Relaxed structures from a DFT study of interstitial Fe in C (Fd-3m)

They can include metastable forms and reference structures, such as a clean host or a free molecule. Learned potentials proposed many of the starting structures, and made any amorphous part.

A periodic cell (C128Fe, charge +3, net moment 5 μB), relaxed in r2SCAN with forces of up to 0.29 eV/Å left:
129
Lattice="7.1195 -7.1195 0 7.1195 0 7.1195 0 -7.1195 7.1195" pbc="T T T"
C 3.103 -2.242 1.319
C 1.322 -0.453 1.325
C 6.685 -5.781 1.356
C 4.894 -3.993 1.352
C 7.557 -8.459 2.22
C 5.789 -6.673 2.232
C 4.008 -4.895 2.229
C 2.221 -3.126 2.219
C 3.016 -0.535 3.024
C 6.67 -7.565 3.115
C 4.892 -5.784 3.118
C 8.436 -5.792 3.104
C 3.111 -4.011 3.112
C 6.67 -4.004 3.119
C 4.883 -2.251 3.093
C 1.323 -2.234 3.107
C 7.59 -10.213 4.008
C 9.309 -8.489 3.991
C 5.789 -8.448 4.006
C 4.01 -6.673 4.007
C 7.558 -6.677 4.003
C 2.236 -4.893 4.007
C 5.787 -4.894 4.007
C 4.002 -3.127 3.999
C 4.775 -0.617 4.789
C 6.686 -9.323 4.899
C 4.892 -7.561 4.896
C 8.436 -7.576 4.888
C 3.116 -5.784 4.897
C 6.668 -5.785 4.895
C 10.102 -5.807 4.875
C 1.363 -3.983 4.904
C 4.889 -4.008 4.894
C 8.439 -4 4.896
C 3.091 -2.248 4.888
C 6.667 -2.231 4.897
C 7.643 -11.969 5.831
C 5.81 -10.184 5.82
C 9.354 -10.23 5.79
C 4.008 -8.451 5.785
C 11.097 -8.487 5.782
C 7.569 -8.448 5.79
C 2.236 -6.673 5.787
C 5.787 -6.673 5.785
C 9.316 -6.689 5.792
C 4.01 -4.895 5.785
C 7.559 -4.894 5.786
C 5.784 -3.118 5.785
C 6.695 -11.101 6.699
C 4.894 -9.327 6.688
C 8.458 -9.336 6.681
C 3.11 -7.568 6.669
C 6.67 -7.56 6.677
C 10.233 -7.562 6.672
C 1.362 -5.777 6.696
C 4.889 -5.786 6.673
C 8.439 -5.784 6.681
C 3.117 -4.002 6.678
C 6.667 -4.006 6.674
C 10.204 -3.974 6.706
C 4.893 -2.23 6.675
C 8.448 -2.229 6.67
C 6.714 -0.475 6.714
C 12.044 -5.76 6.802
C 7.588 -13.791 7.585
C 5.809 -11.98 7.614
C 9.353 -12.009 7.569
C 4.006 -10.227 7.573
C 7.578 -10.217 7.582
C 11.128 -10.233 7.567
C 2.221 -8.461 7.555
C 5.787 -8.454 7.564
C 12.905 -8.461 7.572
C 9.349 -8.449 7.571
C 4.001 -6.681 7.553
C 7.562 -6.674 7.569
C 11.128 -6.678 7.586
C 5.783 -4.896 7.562
C 9.336 -4.898 7.572
C 7.562 -3.119 7.561
C 4.883 -7.587 8.429
C 3.091 -5.792 8.431
C 6.667 -5.783 8.449
C 4.893 -4.005 8.45
C 8.458 -11.118 8.464
C 6.673 -9.335 8.464
C 10.234 -9.341 8.459
C 8.45 -7.559 8.459
C 12.016 -7.569 8.465
C 10.229 -5.784 8.462
C 8.448 -4.01 8.451
C 6.668 -2.228 8.451
C 9.31 -13.808 9.31
C 11.096 -12.02 9.313
C 5.787 -10.235 9.346
C 12.905 -10.228 9.337
C 3.989 -8.494 9.305
C 11.128 -8.451 9.348
C 5.776 -6.698 9.312
C 9.35 -6.673 9.347
C 7.573 -4.898 9.337
C 7.568 -12.009 9.351
C 9.349 -10.229 9.351
C 7.566 -8.446 9.354
C 4.776 -5.891 10.062
C 10.234 -11.128 10.238
C 8.45 -9.341 10.241
C 12.017 -9.334 10.23
C 6.662 -7.557 10.243
C 10.233 -7.562 10.237
C 8.463 -5.782 10.231
C 6.717 -3.963 10.203
C 10.976 -13.98 10.955
C 9.316 -12.009 11.111
C 7.562 -10.231 11.126
C 11.128 -10.213 11.121
C 5.777 -8.488 11.103
C 9.351 -8.452 11.126
C 7.597 -6.672 11.128
C 13.106 -11.837 11.18
Fe 12.033 -12.993 11.908
C 12.046 -10.993 12.04
C 10.229 -9.337 12.015
C 8.463 -7.569 12.017
C 6.85 -5.73 12.067
C 9.336 -10.228 12.901
C 7.573 -8.462 12.902
C 11.097 -11.919 13.002
C 13.093 -13.745 13.072

A periodic cell (C128Fe, charge +3, net moment 1 μB), relaxed in r2SCAN with forces of up to 0.23 eV/Å left:
129
Lattice="7.1195 -7.1195 0 7.1195 0 7.1195 0 -7.1195 7.1195" pbc="T T T"
C 4.892 -3.995 1.348
C 3.106 -2.228 1.333
C 1.33 -0.449 1.337
C 6.69 -5.781 1.363
C 7.561 -8.458 2.226
C 5.791 -6.677 2.236
C 4.01 -4.895 2.23
C 2.224 -3.118 2.23
C 6.673 -7.564 3.12
C 4.893 -5.784 3.119
C 8.444 -5.784 3.111
C 3.11 -4.011 3.115
C 6.673 -4.005 3.116
C 4.895 -2.253 3.094
C 1.324 -2.228 3.116
C 3.04 -0.482 3.055
C 7.572 -10.224 4.009
C 9.325 -8.468 4.003
C 5.786 -8.45 4.005
C 4.01 -6.674 4.005
C 7.565 -6.672 4.006
C 2.229 -4.896 4.008
C 5.789 -4.895 4.006
C 4.004 -3.127 3.999
C 4.79 -0.62 4.742
C 6.673 -9.334 4.895
C 4.891 -7.561 4.895
C 8.449 -7.556 4.895
C 3.114 -5.785 4.895
C 6.67 -5.782 4.896
C 1.343 -3.994 4.897
C 4.891 -4.009 4.893
C 8.429 -3.985 4.895
C 3.091 -2.248 4.887
C 6.681 -2.237 4.895
C 10.074 -5.643 5.002
C 7.606 -11.981 5.81
C 5.783 -10.213 5.795
C 9.343 -10.236 5.784
C 11.103 -8.484 5.764
C 4.005 -8.448 5.783
C 7.569 -8.449 5.784
C 2.232 -6.673 5.786
C 5.789 -6.674 5.783
C 9.323 -6.656 5.807
C 4.008 -4.896 5.783
C 7.559 -4.889 5.788
C 5.786 -3.119 5.782
C 6.677 -11.11 6.683
C 4.889 -9.334 6.681
C 8.456 -9.337 6.673
C 3.112 -7.564 6.672
C 6.674 -7.563 6.671
C 10.242 -7.556 6.666
C 1.351 -5.78 6.689
C 4.892 -5.786 6.67
C 8.432 -5.777 6.695
C 3.113 -4.005 6.672
C 6.666 -4.004 6.675
C 10.199 -3.948 6.746
C 4.89 -2.232 6.667
C 8.448 -2.222 6.679
C 6.721 -0.508 6.706
C 12.139 -5.871 6.838
C 7.592 -13.788 7.591
C 5.804 -11.982 7.607
C 9.352 -12.011 7.566
C 4.007 -10.216 7.585
C 7.573 -10.225 7.566
C 11.125 -10.236 7.558
C 2.225 -8.452 7.564
C 5.793 -8.458 7.556
C 12.903 -8.475 7.576
C 9.353 -8.449 7.559
C 4.007 -6.678 7.555
C 7.567 -6.675 7.566
C 11.143 -6.697 7.594
C 5.787 -4.898 7.559
C 9.335 -4.893 7.588
C 7.564 -3.119 7.567
C 10.236 -9.341 8.449
C 4.897 -7.581 8.43
C 3.104 -5.79 8.441
C 6.683 -5.787 8.441
C 4.891 -4.007 8.445
C 8.455 -11.121 8.455
C 6.678 -9.343 8.452
C 8.458 -7.563 8.451
C 12.017 -7.583 8.476
C 10.238 -5.785 8.463
C 8.448 -4.005 8.463
C 6.669 -2.232 8.457
C 9.325 -13.794 9.326
C 11.112 -12.023 9.321
C 5.793 -10.239 9.34
C 9.347 -10.23 9.337
C 12.899 -10.23 9.335
C 4.01 -8.484 9.311
C 7.577 -8.456 9.34
C 11.127 -8.456 9.347
C 5.82 -6.702 9.299
C 9.351 -6.676 9.346
C 7.574 -4.901 9.339
C 7.572 -12.009 9.353
C 4.896 -5.84 10.109
C 10.228 -11.122 10.224
C 8.455 -9.344 10.231
C 12.01 -9.333 10.225
C 6.686 -7.573 10.229
C 10.233 -7.562 10.235
C 8.458 -5.786 10.236
C 6.695 -3.982 10.212
C 4.047 -6.923 10.905
C 9.313 -11.997 11.102
C 12.977 -11.943 11.061
C 7.563 -10.23 11.121
C 11.103 -10.195 11.095
C 5.817 -8.497 11.105
C 9.344 -8.448 11.121
C 7.584 -6.686 11.131
C 11.97 -11.01 12.01
C 10.219 -9.325 12.011
C 8.461 -7.572 12.018
Fe 11.945 -12.983 12.063
C 6.788 -5.777 12.062
C 10.911 -11.821 12.886
C 9.321 -10.204 12.904
C 7.58 -8.471 12.904
C 13.104 -13.746 13.139

A periodic cell (C280Fe, charge +2), relaxed in r2SCAN:
281
Lattice="0 -7.1195 10.6792 -7.1195 -10.6792 0 10.6792 0 -7.1195" pbc="T T T"
C 9.348 -1.361 -6.656
C 4.041 -10.229 -6.64
C 3.135 -9.341 -5.754
C 4.897 -7.561 -5.78
C 6.675 -5.783 -5.786
C 8.455 -4.007 -5.785
C 8.461 -0.469 -5.758
C 2.23 -10.237 -4.88
C 4.013 -8.449 -4.881
C 5.785 -6.671 -4.896
C 7.564 -4.895 -4.898
C 5.785 -3.113 -4.898
C 9.345 -3.123 -4.89
C 7.566 -1.346 -4.883
C 3.117 -11.126 -3.998
C 1.334 -9.342 -3.999
C 4.897 -9.345 -4
C 3.11 -7.56 -4.002
C 6.673 -7.567 -4.011
C 4.889 -5.783 -4.011
C 6.674 -4.005 -4.009
C 4.896 -2.223 -4.007
C 8.455 -2.232 -4
C 6.675 -0.445 -4.002
C 2.223 -12.014 -3.115
C 0.443 -10.232 -3.114
C 4.004 -10.235 -3.111
C 2.222 -8.453 -3.112
C 5.781 -8.456 -3.12
C 0.444 -6.672 -3.11
C 3.995 -6.673 -3.122
C 7.563 -6.68 -3.127
C 2.225 -4.893 -3.114
C 5.778 -4.895 -3.126
C 4.006 -3.114 -3.119
C 7.562 -3.118 -3.116
C 5.784 -1.334 -3.116
C 3.114 -12.9 -2.23
C -2.224 -11.123 -2.224
C 1.333 -11.119 -2.228
C 4.891 -11.127 -2.224
C -0.446 -9.341 -2.224
C 3.109 -9.345 -2.225
C 1.332 -7.563 -2.223
C 4.875 -7.567 -2.242
C -0.446 -5.784 -2.222
C 3.108 -5.784 -2.229
C 6.659 -5.791 -2.245
C 1.339 -4.009 -2.223
C 4.89 -4.005 -2.232
C 8.453 -4.008 -2.233
C 3.121 -2.228 -2.225
C 6.672 -2.223 -2.229
C 7.567 -8.49 -1.375
C 5.751 -6.678 -1.367
C 7.55 -4.907 -1.359
C 2.219 -13.783 -1.349
C 0.44 -12.004 -1.345
C 4.002 -12.013 -1.334
C -1.336 -10.23 -1.336
C 2.22 -10.233 -1.335
C 5.779 -10.24 -1.337
C -3.111 -8.452 -1.332
C 0.443 -8.453 -1.334
C 3.994 -8.457 -1.34
C -1.335 -6.674 -1.333
C 2.221 -6.674 -1.336
C 0.446 -4.897 -1.334
C 3.995 -4.895 -1.344
C 2.232 -3.122 -1.335
C 5.778 -3.113 -1.345
C 4.006 -1.334 -1.336
C 8.455 -5.842 -0.566
C 3.143 -14.656 -0.473
C 1.329 -12.886 -0.462
C 6.593 -7.602 -0.51
C 4.874 -5.786 -0.461
C 6.663 -4.002 -0.456
C 4.897 -12.898 -0.445
C -3.999 -11.124 -0.441
C -0.448 -11.117 -0.448
C 3.109 -11.124 -0.446
C 4.877 -9.354 -0.45
C -2.224 -9.341 -0.445
C 1.332 -9.342 -0.446
C -3.998 -7.559 -0.442
C -0.445 -7.563 -0.445
C 3.108 -7.565 -0.447
C -2.223 -5.784 -0.444
C 1.333 -5.786 -0.445
C -0.443 -4.01 -0.443
C 3.112 -4.007 -0.447
C 1.351 -2.241 -0.441
C 4.891 -2.221 -0.447
C 7.604 -6.926 0.226
C 0.417 -13.75 0.412
C -1.346 -12.001 0.44
C 2.219 -12.008 0.443
C 5.784 -12.013 0.446
C -3.114 -10.23 0.446
C 0.443 -10.23 0.443
C 3.995 -10.238 0.444
C -1.334 -8.453 0.444
C 2.221 -8.454 0.444
C 5.755 -8.473 0.439
C -3.112 -6.672 0.446
C 0.444 -6.675 0.445
C 3.995 -6.673 0.442
C -1.334 -4.896 0.446
C 2.222 -4.896 0.444
C 5.739 -4.878 0.414
C 9.417 -4.817 0.383
C 0.449 -3.123 0.448
C 3.99 -3.104 0.441
C 2.229 -1.336 0.448
C 4.017 -13.778 0.451
C -4.882 -8.447 0.456
C 8.348 -7.737 1.184
C 1.292 -14.566 1.327
C -4.01 -12.9 1.337
C -0.464 -12.878 1.331
C 3.112 -12.893 1.336
C -2.23 -11.118 1.334
C 1.332 -11.117 1.334
C 4.886 -11.128 1.334
C 6.647 -9.37 1.327
C -3.999 -9.342 1.34
C -0.445 -9.342 1.333
C 3.11 -9.342 1.334
C -2.223 -7.564 1.333
C 1.334 -7.564 1.333
C 4.883 -7.559 1.333
C -0.444 -5.786 1.334
C 3.109 -5.783 1.334
C 1.335 -4.009 1.337
C 4.864 -3.982 1.334
C -0.44 -2.24 1.345
C -5.77 -11.129 1.351
Fe 8.383 -5.856 1.397
C 10.351 -5.774 1.385
C 6.503 -5.636 1.446
C 0.203 -15.369 2.2
C -1.369 -13.756 2.222
C 2.216 -13.768 2.24
C -6.672 -12.018 2.231
C -3.123 -12.006 2.224
C 0.439 -12.001 2.226
C 4.002 -12.01 2.228
C -4.888 -10.232 2.232
C -1.336 -10.232 2.221
C 2.223 -10.23 2.225
C 5.772 -10.245 2.223
C -3.111 -8.454 2.223
C 0.446 -8.455 2.222
C 4 -8.452 2.226
C 7.54 -8.487 2.206
C -1.333 -6.676 2.222
C 2.224 -6.675 2.223
C 5.751 -6.657 2.249
C 0.445 -4.898 2.224
C 3.99 -4.888 2.23
C 2.221 -3.114 2.226
C 4.05 -15.537 2.256
C 9.553 -6.633 2.469
C 3.118 -14.668 3.128
C -5.786 -12.906 3.118
C -2.241 -12.888 3.122
C 1.328 -12.883 3.13
C 4.896 -12.897 3.118
C -4.007 -11.126 3.116
C -0.448 -11.117 3.116
C 3.113 -11.117 3.116
C 6.673 -11.125 3.114
C 8.456 -9.353 3.11
C -2.224 -9.349 3.108
C 1.335 -9.342 3.114
C 4.894 -9.341 3.112
C -0.442 -7.567 3.108
C 3.112 -7.562 3.117
C 6.681 -7.555 3.107
C -2.224 -5.786 3.109
C 1.339 -5.785 3.11
C 4.866 -5.776 3.142
C -0.444 -4.009 3.115
C 3.108 -4 3.118
C -0.481 -14.618 3.196
C 1.474 -16.563 3.286
C -1.355 -15.568 4.035
C -3.122 -13.791 4.01
C 0.441 -13.759 4.039
C 4.007 -13.781 4.012
C -4.897 -12.016 4.007
C -1.338 -12.008 4.007
C 2.224 -12.001 4.012
C 5.785 -12.011 4.006
C -3.114 -10.242 3.997
C 0.447 -10.232 4.005
C 4.005 -10.229 4.005
C 7.564 -10.237 4.004
C -1.33 -8.465 3.991
C 2.227 -8.454 4.004
C 5.788 -8.45 4.002
C 0.456 -6.679 3.994
C 3.993 -6.672 4.018
C 7.581 -6.697 4.039
C -1.332 -4.9 3.999
C 2.224 -4.895 4.005
C 0.444 -3.117 4.005
C 2.24 -15.537 4.052
C -0.442 -16.461 4.907
C -2.236 -14.678 4.913
C 1.332 -14.664 4.917
C -4.008 -12.904 4.898
C -0.449 -12.885 4.914
C 3.113 -12.895 4.899
C -2.227 -11.129 4.891
C 1.335 -11.117 4.9
C 4.895 -11.12 4.893
C -4.012 -9.36 4.878
C -0.443 -9.347 4.892
C 3.117 -9.341 4.894
C 6.677 -9.343 4.893
C -2.221 -7.584 4.867
C 1.34 -7.565 4.893
C 4.896 -7.561 4.896
C -0.428 -5.79 4.876
C 3.109 -5.782 4.904
C 1.34 -4.004 4.892
C -1.299 -6.704 5.738
C -3.12 -15.572 5.795
C 0.445 -15.569 5.795
C -4.895 -13.794 5.788
C -1.338 -13.788 5.796
C 2.224 -13.782 5.795
C -3.117 -12.017 5.785
C 0.445 -12.005 5.794
C 4.005 -12.008 5.783
C -1.332 -10.247 5.775
C 2.229 -10.231 5.785
C 0.456 -8.46 5.783
C 4.008 -8.453 5.784
C 2.227 -6.676 5.788
C 5.785 -6.674 5.789
C 0.459 -4.9 5.773
C -2.225 -16.462 6.679
C -4.005 -14.681 6.681
C -0.447 -14.68 6.682
C -2.227 -12.902 6.68
C 1.333 -12.898 6.681
C -4.008 -11.13 6.671
C -0.443 -11.125 6.679
C 3.115 -11.122 6.674
C -2.223 -9.375 6.652
C 1.342 -9.347 6.676
C -0.432 -7.575 6.671
C 3.119 -7.564 6.676
C 1.343 -5.784 6.678
C -1.3 -8.501 7.548
C -3.112 -17.353 7.567
C -4.889 -15.57 7.571
C -1.336 -15.572 7.568
C -3.114 -13.792 7.569
C -1.334 -12.015 7.567
C -3.119 -10.248 7.558
C 0.455 -10.242 7.566
C 2.236 -8.459 7.566
C 0.468 -6.687 7.576
C -3.999 -16.462 8.458
C -5.766 -14.665 8.461
C -2.224 -14.682 8.457
C -4.001 -12.899 8.457
C -2.224 -11.128 8.454
C -0.428 -9.364 8.457
C 1.354 -7.577 8.462
C -3.113 -12.013 9.346
C -1.331 -10.242 9.344
C 0.477 -8.485 9.348
C -4.883 -17.354 9.351
C -4.884 -13.782 9.35
C -5.758 -16.458 10.254
C -0.383 -7.639 10.271

A periodic cell (C280Fe, net moment 2 μB), relaxed in r2SCAN:
281
Lattice="0 -7.1195 10.6792 -7.1195 -10.6792 0 10.6792 0 -7.1195" pbc="T T T"
C 9.342 -1.335 -6.674
C 4.031 -10.228 -6.645
C 3.123 -9.334 -5.762
C 4.899 -7.558 -5.777
C 6.677 -5.781 -5.785
C 8.454 -4.002 -5.788
C 8.454 -0.449 -5.775
C 2.224 -10.233 -4.886
C 4.006 -8.449 -4.885
C 5.785 -6.673 -4.896
C 7.565 -4.894 -4.898
C 5.788 -3.111 -4.896
C 9.343 -3.117 -4.894
C 7.565 -1.338 -4.89
C 3.111 -11.127 -4.003
C 1.331 -9.342 -4
C 4.891 -9.347 -4.007
C 3.106 -7.558 -4.004
C 6.671 -7.572 -4.016
C 4.886 -5.783 -4.013
C 6.673 -4.007 -4.007
C 4.898 -2.223 -4.003
C 8.452 -2.231 -4.001
C 6.673 -0.446 -4.001
C 2.221 -12.018 -3.114
C 0.442 -10.234 -3.113
C 3.999 -10.238 -3.117
C 2.218 -8.454 -3.114
C 5.775 -8.465 -3.129
C 0.443 -6.669 -3.108
C 3.99 -6.677 -3.125
C 7.559 -6.691 -3.135
C 2.227 -4.889 -3.107
C 5.772 -4.901 -3.128
C 4.008 -3.113 -3.111
C 7.564 -3.125 -3.11
C 5.786 -1.337 -3.111
C 4.864 -7.573 -2.25
C 6.644 -5.801 -2.256
C 3.108 -12.909 -2.226
C -2.223 -11.125 -2.222
C 1.33 -11.126 -2.226
C 4.885 -11.134 -2.23
C -0.446 -9.343 -2.223
C 3.103 -9.349 -2.229
C 1.331 -7.563 -2.223
C -0.446 -5.781 -2.222
C 3.111 -5.785 -2.225
C 1.34 -4.004 -2.222
C 4.896 -4.009 -2.224
C 8.451 -4.028 -2.221
C 3.119 -2.224 -2.222
C 6.676 -2.232 -2.222
C 5.735 -6.696 -1.375
C 7.542 -4.947 -1.361
C 2.221 -13.799 -1.335
C 0.444 -12.014 -1.337
C 3.999 -12.018 -1.336
C 5.772 -10.251 -1.347
C -1.334 -10.233 -1.334
C 2.217 -10.238 -1.337
C -3.11 -8.45 -1.33
C 0.443 -8.453 -1.334
C 3.986 -8.464 -1.345
C -1.334 -6.671 -1.332
C 2.221 -6.674 -1.335
C 0.445 -4.893 -1.333
C 4.002 -4.897 -1.334
C 2.227 -3.113 -1.332
C 5.792 -3.126 -1.33
C 4.009 -1.336 -1.332
C 8.348 -6.004 -0.638
C 3.142 -14.658 -0.452
C 4.862 -9.37 -0.454
C 6.549 -7.663 -0.545
C 1.332 -12.899 -0.449
C 4.903 -12.893 -0.443
C -3.999 -11.124 -0.442
C -0.446 -11.124 -0.446
C 3.104 -11.13 -0.446
C -2.222 -9.343 -0.444
C 1.331 -9.345 -0.447
C -3.994 -7.556 -0.438
C -0.445 -7.563 -0.445
C 3.107 -7.567 -0.449
C -2.222 -5.78 -0.444
C 1.333 -5.784 -0.445
C 4.886 -5.792 -0.447
C -0.445 -4.003 -0.446
C 3.113 -4.004 -0.445
C 6.683 -4.027 -0.435
C 1.337 -2.223 -0.444
C 4.897 -2.229 -0.443
C 7.583 -7.006 0.114
C 0.45 -13.778 0.445
C -1.336 -12.014 0.444
C 2.222 -12.011 0.446
C 5.788 -12.009 0.444
C -3.111 -10.234 0.446
C 0.444 -10.234 0.443
C 3.988 -10.246 0.44
C -1.333 -8.454 0.444
C 2.221 -8.455 0.443
C 5.735 -8.493 0.423
C -3.108 -6.67 0.447
C 0.445 -6.674 0.444
C 3.998 -6.676 0.442
C -1.333 -4.892 0.444
C 2.222 -4.894 0.444
C 0.444 -3.114 0.444
C 3.995 -3.108 0.447
C 2.225 -1.332 0.447
C 4.031 -13.765 0.451
C -4.877 -8.447 0.461
C 5.763 -4.882 0.458
C 9.509 -4.715 0.557
C 8.348 -7.756 1.117
Fe 8.356 -5.912 1.207
C -4.012 -12.902 1.333
C -0.45 -12.894 1.339
C 3.123 -12.883 1.346
C -5.775 -11.123 1.348
C -2.226 -11.128 1.33
C 1.334 -11.12 1.336
C 4.889 -11.125 1.334
C 6.645 -9.37 1.318
C -3.996 -9.344 1.339
C -0.444 -9.345 1.331
C 3.11 -9.344 1.333
C -2.221 -7.565 1.333
C 1.335 -7.565 1.332
C 4.886 -7.565 1.328
C -0.445 -5.785 1.333
C 3.111 -5.784 1.334
C 1.332 -4.005 1.334
C 4.873 -3.986 1.338
C -0.448 -2.226 1.335
C 1.361 -14.568 1.366
C 10.357 -5.72 1.401
C 6.549 -5.653 1.468
C -1.353 -13.77 2.236
C -6.677 -12.016 2.227
C -3.122 -12.015 2.22
C 0.444 -12.003 2.23
C 4.008 -12.003 2.23
C -4.891 -10.236 2.229
C -1.335 -10.241 2.215
C 2.225 -10.23 2.226
C 5.775 -10.241 2.218
C -3.11 -8.46 2.22
C 0.448 -8.456 2.22
C 4.002 -8.452 2.223
C 7.543 -8.478 2.176
C -1.333 -6.677 2.22
C 2.226 -6.675 2.222
C 5.762 -6.66 2.24
C 0.445 -4.897 2.223
C 3.994 -4.891 2.23
C 2.219 -3.115 2.225
C 0.34 -15.462 2.338
C 4.074 -15.527 2.273
C 2.233 -13.742 2.27
C 9.509 -6.563 2.406
C 3.128 -14.654 3.145
C -5.791 -12.909 3.115
C -2.236 -12.895 3.115
C 1.335 -12.87 3.144
C 4.901 -12.891 3.122
C -4.009 -11.135 3.107
C -0.446 -11.121 3.115
C 3.118 -11.112 3.12
C 6.675 -11.119 3.112
C -2.222 -9.361 3.097
C 1.336 -9.342 3.115
C 4.897 -9.338 3.111
C 8.453 -9.337 3.096
C -0.441 -7.57 3.105
C 3.113 -7.563 3.116
C 6.683 -7.552 3.096
C -2.226 -5.79 3.108
C 1.338 -5.787 3.11
C 4.873 -5.78 3.137
C -0.448 -4.009 3.114
C 3.108 -4.003 3.117
C 1.361 -16.433 3.232
C -0.474 -14.612 3.188
C -1.353 -15.56 4.034
C -3.121 -13.793 4.008
C 0.439 -13.751 4.047
C 4.012 -13.775 4.021
C -4.901 -12.022 4.003
C -1.338 -12.013 4.004
C 2.227 -11.992 4.021
C 5.79 -12.006 4.007
C -3.119 -10.257 3.982
C 0.448 -10.232 4.005
C 4.009 -10.224 4.006
C 7.566 -10.227 3.997
C -1.333 -8.478 3.977
C 2.228 -8.452 4.005
C 5.793 -8.446 3.997
C 0.454 -6.678 3.994
C 3.995 -6.67 4.016
C 7.57 -6.674 4.026
C -1.333 -4.904 4.002
C 2.222 -4.895 4.006
C 0.44 -3.12 4.006
C 2.233 -15.528 4.057
C -2.222 -7.61 4.843
C -0.451 -16.457 4.909
C -2.236 -14.678 4.912
C 1.332 -14.653 4.927
C -4.009 -12.907 4.895
C -0.448 -12.882 4.918
C 3.116 -12.887 4.906
C -2.227 -11.138 4.881
C 1.338 -11.111 4.906
C 4.898 -11.116 4.895
C -4.017 -9.384 4.856
C -0.443 -9.35 4.887
C 3.119 -9.338 4.897
C 6.677 -9.339 4.891
C 1.34 -7.565 4.893
C 4.897 -7.559 4.895
C -0.432 -5.796 4.878
C 3.109 -5.782 4.903
C 1.334 -4.007 4.896
C -3.137 -8.522 5.716
C -1.307 -6.72 5.719
C -3.121 -15.57 5.796
C 0.441 -15.565 5.798
C -4.895 -13.794 5.787
C -1.339 -13.786 5.797
C 2.222 -13.776 5.801
C -3.117 -12.02 5.78
C 0.446 -12 5.799
C 4.005 -12.005 5.786
C -1.335 -10.258 5.763
C 2.23 -10.225 5.791
C 0.455 -8.456 5.782
C 4.009 -8.451 5.786
C 2.226 -6.672 5.79
C 5.782 -6.672 5.792
C 0.449 -4.899 5.784
C -2.222 -9.391 6.629
C -2.227 -16.461 6.681
C -4.005 -14.68 6.682
C -0.449 -14.678 6.684
C -2.226 -12.901 6.68
C 1.335 -12.893 6.687
C -4.008 -11.131 6.667
C -0.442 -11.122 6.678
C 3.118 -11.118 6.679
C 1.342 -9.341 6.678
C -0.436 -7.573 6.665
C 3.119 -7.561 6.678
C 1.34 -5.78 6.68
C -3.119 -10.249 7.549
C -1.307 -8.517 7.521
C -3.112 -17.352 7.57
C -4.887 -15.565 7.573
C -1.336 -15.571 7.57
C -3.113 -13.789 7.57
C -1.334 -12.012 7.567
C 0.455 -10.237 7.568
C 2.231 -8.451 7.569
C 0.458 -6.662 7.578
C -0.431 -9.355 8.447
C -3.999 -16.459 8.46
C -5.754 -14.654 8.47
C -2.223 -14.68 8.459
C -3.996 -12.893 8.458
C -2.223 -11.123 8.452
C 1.343 -7.56 8.46
C -3.109 -12.008 9.345
C -1.33 -10.232 9.338
C 0.452 -8.454 9.344
C -4.884 -17.349 9.354
C -4.876 -13.775 9.352
C -5.753 -16.451 10.264
C -0.416 -7.571 10.263
